Relaxed structures: Ca2Zn3Ga4Al

One point defect at a time was put into Ca2Zn3Ga4Al: Zn vacancy (8-fold site); Ca interstitial; Zn interstitial. The perfect cell has 30 atoms. Its lattice was held, and the atoms relaxed.

Ca2Zn3Ga4Al (P-4m2), relaxed in PBEsol:
{"group": "P-4m2", "cell": {"a": 4.092, "c": 11.076}, "sites": [["Al", "1b", 0.5, 0.5, 0], ["Ca", "2g", 0, 0.5, 0.7474], ["Ga", "1c", 0.5, 0.5, 0.5], ["Ga", "1d", 0, 0, 0.5], ["Ga", "2g", 0, 0.5, 0.1418], ["Zn", "1a", 0, 0, 0], ["Zn", "2g", 0, 0.5, 0.3614]]}

A neutral Zn vacancy (8-fold site) in Ca2Zn3Ga4Al (P-4m2), 30-atom cell, relaxed in r2SCAN:
{"group": "C222", "cell": {"a": 5.816, "b": 17.449, "c": 11.146}, "sites": [["Al", "2b", 0, 0.5, 0], ["Al", "4g", 0, 0.1673, 0], ["Ca", "4k", 0.25, 0.25, 0.7504], ["Ca", "8l", 0.2454, 0.4159, 0.2513], ["Ga", "2c", 0, 0.5, 0.5], ["Ga", "2d", 0, 0, 0.5], ["Ga", "4h", 0, 0.1659, 0.5], ["Ga", "4h", 0, 0.3342, 0.5], ["Ga", "4k", 0.25, 0.25, 0.1411], ["Ga", "8l", 0.2374, 0.0798, 0.8663], ["Zn", "4g", 0, 0.3332, 0], ["Zn", "4k", 0.25, 0.25, 0.3627], ["Zn", "8l", 0.2476, 0.0826, 0.6416]]}

A neutral Zn vacancy (8-fold site) in Ca2Zn3Ga4Al (P-4m2), 30-atom cell, relaxed in PBEsol:
{"group": "C222", "cell": {"a": 5.787, "b": 17.362, "c": 11.076}, "sites": [["Al", "2b", 0, 0.5, 0], ["Al", "4g", 0, 0.168, 0], ["Ca", "4k", 0.25, 0.25, 0.751], ["Ca", "8l", 0.2422, 0.4153, 0.2522], ["Ga", "2c", 0, 0.5, 0.5], ["Ga", "2d", 0, 0, 0.5], ["Ga", "4h", 0, 0.1657, 0.5], ["Ga", "4h", 0, 0.3346, 0.5], ["Ga", "4k", 0.25, 0.25, 0.1417], ["Ga", "8l", 0.2277, 0.0768, 0.8673], ["Zn", "4g", 0, 0.3345, 0], ["Zn", "4k", 0.25, 0.25, 0.3629], ["Zn", "8l", 0.2466, 0.0824, 0.6425]]}

A neutral Ca interstitial in Ca2Zn3Ga4Al (P-4m2), 30-atom cell, relaxed in r2SCAN:
31
Lattice="4.1128 4.1128 0 -4.1128 8.2257 0 0 0 11.1457" pbc="T T T"
Al -2.056 6.169 0.035
Zn 0 8.226 0.054
Zn -0.164 4.17 0.212
Al 2.009 6.366 0.203
Zn -3.949 8.169 0.212
Al -2.009 10.085 0.203
Ga 2.056 4.113 1.604
Ga -1.973 8.121 1.695
Ga 1.973 8.331 1.695
Ca 0 2.056 2.893
Ca 0.03 6.143 2.883
Ca -0.03 10.309 2.883
Zn -1.959 8.122 4.04
Zn 1.959 8.329 4.04
Zn 2.056 4.113 4.111
Ga -0.185 4.166 5.498
Ga 2.007 6.358 5.496
Ga -3.928 8.173 5.498
Ga -2.007 10.093 5.496
Ga -2.056 6.169 5.671
Ga 0 8.226 5.661
Zn 0 2.056 7.112
Ca 2.056 4.113 7.126
Zn -0.007 6.186 7.19
Zn 0.007 10.265 7.19
Ca -2.008 4.079 8.404
Ca -2.105 8.26 8.404
Ga 0.003 6.186 9.647
Ga -0.003 10.265 9.647
Ga 0 2.056 9.715
Ca 2.056 4.113 9.69

A neutral Ca interstitial in Ca2Zn3Ga4Al (P-4m2), 30-atom cell, relaxed in PBEsol:
31
Lattice="4.0922 4.0922 0 -4.0922 8.1845 0 0 0 11.076" pbc="T T T"
Al -2.046 6.138 0.025
Zn 0 8.184 0.046
Zn -0.161 4.149 0.214
Al 2.001 6.335 0.205
Zn -3.932 8.128 0.214
Al -2.001 10.034 0.205
Ga 2.046 4.092 1.6
Ga -1.956 8.07 1.692
Ga 1.956 8.298 1.692
Ca 0 2.046 2.869
Ca 0.033 6.11 2.863
Ca -0.033 10.259 2.863
Zn -1.939 8.072 4.02
Zn 1.939 8.297 4.02
Zn 2.046 4.092 4.081
Ga -0.177 4.142 5.458
Ga 2.001 6.319 5.457
Ga -3.915 8.135 5.458
Ga -2.001 10.05 5.457
Ga -2.046 6.138 5.649
Ga 0 8.184 5.64
Zn 0 2.046 7.071
Ca 2.046 4.092 7.083
Zn 0.001 6.147 7.147
Zn -0.001 10.222 7.147
Ca -1.999 4.059 8.352
Ca -2.094 8.218 8.352
Ga 0 2.046 9.645
Ca 2.046 4.092 9.628
Ga 0.01 6.15 9.577
Ga -0.01 10.219 9.577

A neutral Zn interstitial in Ca2Zn3Ga4Al (P-4m2), 30-atom cell, relaxed in r2SCAN:
31
Lattice="4.1128 4.1128 0 -4.1128 8.2257 0 0 0 11.1457" pbc="T T T"
Al 2.056 6.383 0.129
Al -2.056 10.068 0.129
Zn -0.181 4.103 0.163
Zn -3.932 8.236 0.163
Ga 2.056 4.113 1.66
Ga -1.953 8.105 1.674
Ga 1.953 8.347 1.674
Ca 0 2.056 2.881
Ca 0.019 6.154 2.898
Ca -0.019 10.297 2.898
Zn 2.056 4.113 4.105
Zn -2.016 8.18 4.055
Zn 2.016 8.271 4.055
Ga -0.078 4.138 5.526
Ga 2.033 6.249 5.524
Ga -4.035 8.2 5.526
Ga -2.033 10.202 5.524
Ga -2.056 6.169 5.612
Ga 0 8.226 5.607
Zn 0 2.056 7.059
Zn -0.014 6.186 7.115
Zn 0.014 10.266 7.115
Ca 2.056 4.113 7.633
Ca -2.056 4.113 8.284
Ca -2.057 8.226 8.284
Ga 0 2.056 9.57
Ga 0.091 6.077 9.56
Ga -0.091 10.374 9.56
Zn 2.056 4.113 10.301
Al -2.056 6.169 11.103
Zn 0 8.226 11.11

A neutral Zn interstitial in Ca2Zn3Ga4Al (P-4m2), 30-atom cell, relaxed in PBEsol:
31
Lattice="4.0922 4.0922 0 -4.0922 8.1845 0 0 0 11.076" pbc="T T T"
Al 2.046 6.353 0.145
Al -2.046 10.016 0.145
Zn -0.178 4.086 0.178
Zn -3.914 8.19 0.178
Ga 2.046 4.092 1.654
Ga -1.927 8.043 1.671
Ga 1.927 8.326 1.671
Ca 0 2.046 2.853
Ca 0.026 6.119 2.878
Ca -0.026 10.25 2.878
Zn -2.002 8.134 4.029
Zn 2.002 8.235 4.029
Zn 2.046 4.092 4.078
Ga -0.078 4.117 5.489
Ga 2.024 6.219 5.487
Ga -4.014 8.16 5.489
Ga -2.024 10.15 5.487
Ga -2.046 6.138 5.584
Ga 0 8.184 5.576
Zn 0 2.046 7.019
Zn -0.011 6.154 7.074
Zn 0.011 10.215 7.074
Ca 2.046 4.092 7.568
Ca -2.047 4.094 8.241
Ca -2.045 8.183 8.241
Ga 0 2.046 9.507
Ga 0.107 6.03 9.492
Ga -0.107 10.339 9.492
Zn 2.046 4.092 10.215
Al -2.046 6.138 11.01
Zn 0 8.184 11.021
